Crystal record: Y3Ga7 (Cmmm)

Y3Ga7 was derived from Y3Ge7 (Cmmm) by replacing Ge by Ga.

How was it computed?
VASP relaxed the cell in r2SCAN, with PBE PAW potentials (Ga_d, Y_sv), a 500 eV cutoff, Gaussian smearing of 0.1 eV. A copy was also relaxed with PBEsol (VASP) and the machine-learned potential PET-MAD-S 1.6.

Computing times, on virtual CPUs of a shared Intel Xeon server
Method | k-points | One run
r2SCAN (VASP) | 8×8×8 | not given
r2SCAN (GPAW) | 8×8×8 | 9.5 min on 8 CPUs
PBEsol (VASP) | 8×8×8 | not given
PET-MAD-S 1.6 | n/a | under 1 s on 1 CPU
One run is the wall time to compute the 10-atom cell from scratch, at fixed geometry with those k-points, plus any analysis of its bands, orbitals and charges, which differs between methods.

The density of states is a broadened average over interpolated bands, and can be 20% or more from the value at the Fermi level itself.

Where are the atoms?
The crystal is orthorhombic (Cmmm). Its primitive cell in POSCAR format:
Y3Ga7
1.0
0.702 -4.1949 0
0 0 4.3111
-10.4856 -3.9109 0
Ga Y
7 3
Direct
0.5 0.5 0
0.4048 0 0.1905
0.5952 0 0.8095
0.0963 0.5 0.8074
0.9037 0.5 0.1926
0.292 0.5 0.4161
0.708 0.5 0.5839
0 0 0
0.188 0 0.6239
0.812 0 0.3761

What does the calculation predict?
Property | Method and value
Formation energy (eV/atom) | r2SCAN gives −0.565, PBEsol gives −0.578, PET-MAD-S 1.6 gives −0.575
Volume per atom (Å³) | r2SCAN gives 20.15, PBEsol gives 19.46, PET-MAD-S 1.6 gives 20.41
Bulk modulus (GPa) | PET-MAD-S 1.6 gives 59
Density of states at E_F (states/eV per atom) | r2SCAN gives 0.40, PBEsol gives 0.45

It has no band gap in r2SCAN, and the states at the Fermi level are mainly Y d and Ga p.

What is known of its stability?
At 0 K, PET-MAD-S 1.6 finds it unstable, with imaginary vibration in a supercell of 40 atoms (down to 42i cm⁻¹).